Relaxed structures: PbO2

In PbO2, every Pb atom was replaced by Si, Ge or Sn. Each began in the structure of PbO2, and the atoms and the lattice relaxed within its symmetry.

PbO2 (Fm-3m), unstable to distortion according to a learned potential, relaxed in r2SCAN+D3(BJ) (VASP):
{"group": "Fm-3m", "cell": {"a": 5.314}, "sites": [["O", "8c", 0.25, 0.25, 0.25], ["Pb", "4a", 0, 0, 0]]}

PbO2 (Fm-3m), unstable to distortion according to a learned potential, relaxed in rev-vdW-DF2 (VASP):
{"group": "Fm-3m", "cell": {"a": 5.376}, "sites": [["O", "8c", 0.25, 0.25, 0.25], ["Pb", "4a", 0, 0, 0]]}

PbO2 (Fm-3m), unstable to distortion according to a learned potential, relaxed in PBEsol+D3(BJ) (GPAW):
{"group": "Fm-3m", "cell": {"a": 5.282}, "sites": [["O", "8c", 0.25, 0.25, 0.25], ["Pb", "4a", 0, 0, 0]]}

PbO2 (Fm-3m), unstable to distortion according to a learned potential, relaxed in LDA (SIESTA):
{"group": "Fm-3m", "cell": {"a": 5.336}, "sites": [["O", "8c", 0.25, 0.25, 0.25], ["Pb", "4a", 0, 0, 0]]}

SiO2 (Fm-3m), unstable to distortion according to a learned potential, relaxed in r2SCAN+D3(BJ) (VASP):
{"group": "Fm-3m", "cell": {"a": 4.52}, "sites": [["O", "8c", 0.25, 0.25, 0.25], ["Si", "4a", 0, 0, 0]]}

SiO2 (Fm-3m), unstable to distortion according to a learned potential, relaxed in rev-vdW-DF2 (VASP):
{"group": "Fm-3m", "cell": {"a": 4.567}, "sites": [["O", "8c", 0.25, 0.25, 0.25], ["Si", "4a", 0, 0, 0]]}

SiO2 (Fm-3m), unstable to distortion according to a learned potential, relaxed in PBEsol+D3(BJ) (GPAW):
{"group": "Fm-3m", "cell": {"a": 4.54}, "sites": [["O", "8c", 0.25, 0.25, 0.25], ["Si", "4a", 0, 0, 0]]}

SiO2 (Fm-3m), unstable to distortion according to a learned potential, relaxed in LDA (SIESTA):
{"group": "Fm-3m", "cell": {"a": 4.533}, "sites": [["O", "8c", 0.25, 0.25, 0.25], ["Si", "4a", 0, 0, 0]]}

GeO2 (Fm-3m), unstable to distortion according to a learned potential, relaxed in r2SCAN+D3(BJ) (VASP):
{"group": "Fm-3m", "cell": {"a": 4.742}, "sites": [["Ge", "4a", 0, 0, 0], ["O", "8c", 0.25, 0.25, 0.25]]}

GeO2 (Fm-3m), unstable to distortion according to a learned potential, relaxed in rev-vdW-DF2 (VASP):
{"group": "Fm-3m", "cell": {"a": 4.804}, "sites": [["Ge", "4a", 0, 0, 0], ["O", "8c", 0.25, 0.25, 0.25]]}

GeO2 (Fm-3m), unstable to distortion according to a learned potential, relaxed in PBEsol+D3(BJ) (GPAW):
{"group": "Fm-3m", "cell": {"a": 4.749}, "sites": [["Ge", "4a", 0, 0, 0], ["O", "8c", 0.25, 0.25, 0.25]]}

GeO2 (Fm-3m), unstable to distortion according to a learned potential, relaxed in LDA (SIESTA):
{"group": "Fm-3m", "cell": {"a": 4.77}, "sites": [["Ge", "4a", 0, 0, 0], ["O", "8c", 0.25, 0.25, 0.25]]}

SnO2 (Fm-3m), unstable to distortion according to a learned potential, relaxed in r2SCAN+D3(BJ) (VASP):
{"group": "Fm-3m", "cell": {"a": 5.064}, "sites": [["O", "8c", 0.25, 0.25, 0.25], ["Sn", "4a", 0, 0, 0]]}

SnO2 (Fm-3m), unstable to distortion according to a learned potential, relaxed in rev-vdW-DF2 (VASP):
{"group": "Fm-3m", "cell": {"a": 5.12}, "sites": [["O", "8c", 0.25, 0.25, 0.25], ["Sn", "4a", 0, 0, 0]]}

SnO2 (Fm-3m), unstable to distortion according to a learned potential, relaxed in PBEsol+D3(BJ) (GPAW):
{"group": "Fm-3m", "cell": {"a": 5.05}, "sites": [["O", "8c", 0.25, 0.25, 0.25], ["Sn", "4a", 0, 0, 0]]}

SnO2 (Fm-3m), unstable to distortion according to a learned potential, relaxed in LDA (SIESTA):
{"group": "Fm-3m", "cell": {"a": 5.088}, "sites": [["O", "8c", 0.25, 0.25, 0.25], ["Sn", "4a", 0, 0, 0]]}

SnO2 (Fm-3m), held on the lattice of PbO2, relaxed in r2SCAN+D3(BJ) (VASP):
{"group": "Fm-3m", "cell": {"a": 5.314}, "sites": [["O", "8c", 0.25, 0.25, 0.25], ["Sn", "4a", 0, 0, 0]]}

SnO2 (Fm-3m), held on the lattice of PbO2, relaxed in rev-vdW-DF2 (VASP):
{"group": "Fm-3m", "cell": {"a": 5.376}, "sites": [["O", "8c", 0.25, 0.25, 0.25], ["Sn", "4a", 0, 0, 0]]}

SnO2 (Fm-3m), held on the lattice of PbO2, relaxed in PBEsol+D3(BJ) (GPAW):
{"group": "Fm-3m", "cell": {"a": 5.282}, "sites": [["O", "8c", 0.25, 0.25, 0.25], ["Sn", "4a", 0, 0, 0]]}

SnO2 (Fm-3m), held on the lattice of PbO2, relaxed in LDA (SIESTA):
{"group": "Fm-3m", "cell": {"a": 5.336}, "sites": [["O", "8c", 0.25, 0.25, 0.25], ["Sn", "4a", 0, 0, 0]]}
